W3AlC2 (P63/mmc)

W3AlC2 was modelled from Ta3AlC2 (P63/mmc) by replacing Ta by Ti, then replacing Ti by W.

Method
Structure relaxed by PBEsol in the program GPAW. Relaxed separately: the machine-learned potential PET-OMat-S.

Computing times, on virtual CPUs of a shared server
Method | k-points | One run
PBEsol (GPAW) | 12×12×2 | 3.9 min on 2 CPUs
r2SCAN+rVV10 (VASP) | 12×12×2 | not given
PET-OMat-S | n/a | under 1 s on 1 CPU
One run is the wall time to compute the 12-atom cell from scratch, at fixed geometry with those k-points, plus any analysis of its bands, orbitals and charges, which differs between methods.

The density of states is a broadened average over interpolated bands, and can be 20% or more from the value at the Fermi level itself. The formation energy's elemental references include diamond-cubic C.

Properties
Property | Method and value
Formation energy (eV/atom) | PBEsol gives 0.080, PET-OMat-S gives 0.072
Volume per atom (Å³) | PBEsol gives 12.32, PET-OMat-S gives 12.51
Bulk modulus (GPa) | PBEsol gives 254, PET-OMat-S gives 231
Density of states within 0.4 eV of E_F (states/eV per atom) | PBEsol gives 0.65
Shear modulus (GPa) | PBEsol gives 109, PET-OMat-S gives 101
Highest phonon at Γ (cm⁻¹) | PBEsol gives 665, PET-OMat-S gives 640

It has no band gap in PBEsol, and the states at the Fermi level are mainly W d.

Stability
At 0 K, PBEsol finds no imaginary vibration at the zone centre, though PET-OMat-S finds it unstable, with imaginary vibration in a supercell of 48 atoms (down to 43i cm⁻¹). In PBEsol it is unstable against its elements.

Structure
The crystal is hexagonal (P63/mmc). Its primitive cell in fractional coordinates:
a, b, c = 3.033, 3.033, 18.551 Å; α, β, γ = 90°, 90°, 120°
C 0.6667 0.3333 0.4305
C 0.6667 0.3333 0.0695
C 0.3333 0.6667 0.5695
C 0.3333 0.6667 0.9305
Al 0 0 0.25
Al 0 0 0.75
W 0.3333 0.6667 0.1316
W 0.6667 0.3333 0.6316
W 0.3333 0.6667 0.3684
W 0.6667 0.3333 0.8684
W 0 0 0.5
W 0 0 0